Relaxed structures: HfPtGe

In HfPtGe, one Ge atom in 8 was replaced by Ga or As. All runs used one cell of 24 atoms, in which the atoms and the lattice relaxed.

HfPtGe (Pnma), relaxed in N12 (VASP):
{"group": "Pnma", "cell": {"a": 6.589, "b": 3.904, "c": 7.641}, "sites": [["Ge", "4c", 0.248, 0.75, 0.3771], ["Hf", "4c", 0.0299, 0.25, 0.1806], ["Pt", "4c", 0.1444, 0.25, 0.5641]]}

Ga substituting for Ge in HfPtGe (Pnma), 1 in 8, relaxed in r2SCAN (VASP):
24
Lattice="-6.61 3.9621 0.0028 6.61 3.9621 -0.0028 0.0032 -3.9621 -7.6696" pbc="T T T"
Pt 4.277 0.991 -7.161
Pt -2.346 0.991 -7.149
Ge -4.954 0.991 -6.755
Ge 1.67 0.991 -6.744
Hf -0.187 -0.986 -6.265
Hf -0.187 2.967 -6.265
Hf -3.493 2.953 -5.239
Hf 3.117 2.99 -5.242
Ge 4.968 0.991 -4.76
Ga -1.613 0.991 -4.748
Pt 0.979 0.991 -4.34
Pt 0.97 4.953 -4.348
Pt -0.977 -0.998 -3.339
Pt -0.977 2.979 -3.339
Ge -4.982 2.971 -2.904
Ge 1.628 2.972 -2.907
Hf -3.112 0.991 -2.421
Hf 3.499 0.991 -2.421
Hf 0.18 0.991 -1.418
Hf 0.19 4.953 -1.397
Ge -1.656 2.978 -0.927
Ge 4.954 2.965 -0.93
Pt -4.259 2.973 -0.506
Pt 2.351 2.97 -0.509

Ga substituting for Ge in HfPtGe (Pnma), 1 in 8, relaxed in PBEsol (GPAW):
24
Lattice="-6.574 3.956 -0.0011 6.574 3.956 0.0011 -0.0013 -3.956 -7.6544" pbc="T T T"
Pt -2.342 0.989 -7.153
Pt 4.245 0.989 -7.157
Ge -4.925 0.989 -6.735
Ge 1.654 0.989 -6.724
Hf -0.191 -0.989 -6.255
Hf -0.191 2.967 -6.255
Hf -3.482 2.957 -5.235
Hf 3.091 2.977 -5.234
Ge 4.943 0.989 -4.754
Ga -1.609 0.989 -4.748
Pt 0.97 0.989 -4.317
Pt 0.963 4.945 -4.322
Pt -0.967 -0.998 -3.343
Pt -0.967 2.976 -3.343
Ge -4.957 2.967 -2.897
Ge 1.617 2.967 -2.896
Hf -3.093 0.989 -2.412
Hf 3.482 0.989 -2.414
Hf 0.183 0.989 -1.411
Hf 0.191 4.945 -1.394
Ge -1.651 2.973 -0.932
Ge 4.923 2.961 -0.93
Pt -4.237 2.968 -0.497
Pt 2.337 2.966 -0.496

Ga substituting for Ge in HfPtGe (Pnma), 1 in 8, relaxed in N12 (VASP):
24
Lattice="-6.5704 3.9164 -0.0022 6.5704 3.9164 0.0022 -0.0026 -3.9164 -7.6507" pbc="T T T"
Pt 4.247 0.979 -7.15
Pt -2.336 0.979 -7.14
Ge -4.917 0.979 -6.725
Ge 1.656 0.979 -6.716
Hf -0.195 -0.98 -6.268
Hf -0.195 2.938 -6.268
Hf -3.488 2.935 -5.22
Hf 3.083 2.939 -5.217
Ge 4.947 0.979 -4.758
Ga -1.613 0.979 -4.747
Pt 0.967 0.979 -4.32
Pt 0.968 4.895 -4.323
Pt -0.97 -0.988 -3.341
Pt -0.97 2.946 -3.341
Ge -4.96 2.938 -2.889
Ge 1.611 2.937 -2.886
Hf -3.091 0.979 -2.421
Hf 3.484 0.979 -2.429
Hf 0.188 0.979 -1.394
Hf 0.194 4.895 -1.378
Ge -1.654 2.945 -0.939
Ge 4.917 2.93 -0.937
Pt -4.237 2.939 -0.502
Pt 2.333 2.936 -0.499

As substituting for Ge in HfPtGe (Pnma), 1 in 8, relaxed in r2SCAN (VASP):
24
Lattice="-6.6207 3.9629 -0.0155 6.6207 3.9629 0.0155 -0.0182 -3.9629 -7.6624" pbc="T T T"
Pt -2.415 0.991 -7.222
Pt 4.233 0.991 -7.152
Ge -4.996 0.991 -6.746
Ge 1.627 0.991 -6.724
Hf -0.215 -0.973 -6.253
Hf -0.215 2.954 -6.253
Hf -3.528 2.989 -5.258
Hf 3.092 2.955 -5.243
As -1.689 0.991 -4.801
Ge 4.958 0.991 -4.753
Pt 0.989 0.991 -4.294
Pt 0.951 4.954 -4.329
Pt -0.947 -1.003 -3.312
Pt -0.947 2.985 -3.312
Ge -4.954 2.96 -2.915
Ge 1.667 2.985 -2.899
Hf -3.106 0.991 -2.434
Hf 3.502 0.991 -2.421
Hf 0.199 0.991 -1.387
Hf 0.186 4.954 -1.401
Ge -1.65 2.96 -0.918
Ge 4.97 2.984 -0.903
Pt -4.275 2.959 -0.518
Pt 2.345 2.985 -0.502

As substituting for Ge in HfPtGe (Pnma), 1 in 8, relaxed in PBEsol (GPAW):
24
Lattice="-6.5856 3.9502 -0.013 6.5856 3.9502 0.013 -0.0153 -3.9502 -7.6483" pbc="T T T"
Pt -2.397 0.988 -7.216
Pt 4.215 0.988 -7.156
Ge -4.963 0.988 -6.726
Ge 1.634 0.988 -6.702
Hf -0.218 -0.965 -6.243
Hf -0.218 2.94 -6.243
Hf -3.506 2.971 -5.239
Hf 3.079 2.954 -5.226
As -1.657 0.988 -4.794
Ge 4.939 0.988 -4.756
Pt 0.987 0.988 -4.275
Pt 0.948 4.938 -4.312
Pt -0.944 -1 -3.322
Pt -0.944 2.975 -3.322
Ge -4.937 2.95 -2.898
Ge 1.649 2.976 -2.885
Hf -3.084 0.988 -2.436
Hf 3.485 0.988 -2.422
Hf 0.199 0.988 -1.386
Hf 0.189 4.938 -1.397
Ge -1.652 2.953 -0.926
Ge 4.934 2.973 -0.913
Pt -4.253 2.952 -0.499
Pt 2.333 2.974 -0.485

As substituting for Ge in HfPtGe (Pnma), 1 in 8, relaxed in N12 (VASP):
24
Lattice="-6.5791 3.9094 -0.0133 6.5791 3.9094 0.0133 -0.0156 -3.9094 -7.6373" pbc="T T T"
Pt -2.386 0.977 -7.194
Pt 4.218 0.977 -7.141
Ge -4.956 0.977 -6.709
Ge 1.641 0.977 -6.684
Hf -0.225 -0.952 -6.247
Hf -0.225 2.906 -6.247
Hf -3.501 2.933 -5.215
Hf 3.078 2.931 -5.201
As -1.648 0.977 -4.794
Ge 4.936 0.977 -4.754
Pt 0.98 0.977 -4.274
Pt 0.946 4.887 -4.306
Pt -0.95 -0.983 -3.32
Pt -0.95 2.938 -3.32
Ge -4.935 2.921 -2.889
Ge 1.644 2.943 -2.875
Hf -3.077 0.977 -2.454
Hf 3.484 0.977 -2.429
Hf 0.202 0.977 -1.37
Hf 0.194 4.887 -1.381
Ge -1.655 2.922 -0.934
Ge 4.924 2.942 -0.921
Pt -4.253 2.923 -0.5
Pt 2.326 2.941 -0.487
